Relaxed structures: TiSnO4

In TiSnO4, one Ti atom in 4 was replaced by Al, Ga or Sb. All runs used one cell of 24 atoms, in which the atoms and the lattice relaxed.

Al substituting for Ti in TiSnO4 (F-43m), 1 in 4, spin-polarized, relaxed in PBEsol (VASP):
{"group": "P-43m", "cell": {"a": 8.567}, "sites": [["Al", "1a", 0, 0, 0], ["O", "4e", 0.1171, 0.1171, 0.1171], ["O", "12i", 0.1201, 0.3785, 0.3785], ["Sn", "4e", 0.2462, 0.2462, 0.2462], ["Ti", "3c", 0, 0.5, 0.5]]}

Ga substituting for Ti in TiSnO4 (F-43m), 1 in 4, spin-polarized, relaxed in PBEsol (VASP):
{"group": "P-43m", "cell": {"a": 8.609}, "sites": [["Ga", "1a", 0, 0, 0], ["O", "4e", 0.121, 0.121, 0.121], ["O", "12i", 0.1215, 0.38, 0.38], ["Sn", "4e", 0.2491, 0.2491, 0.2491], ["Ti", "3c", 0, 0.5, 0.5]]}

Sb substituting for Ti in TiSnO4 (F-43m), 1 in 4, spin-polarized, relaxed in PBEsol (VASP):
{"group": "P-43m", "cell": {"a": 8.698}, "sites": [["O", "4e", 0.1275, 0.1275, 0.1275], ["O", "12i", 0.1228, 0.3822, 0.3822], ["Sb", "1a", 0, 0, 0], ["Sn", "4e", 0.2563, 0.2563, 0.2563], ["Ti", "3c", 0, 0.5, 0.5]]}
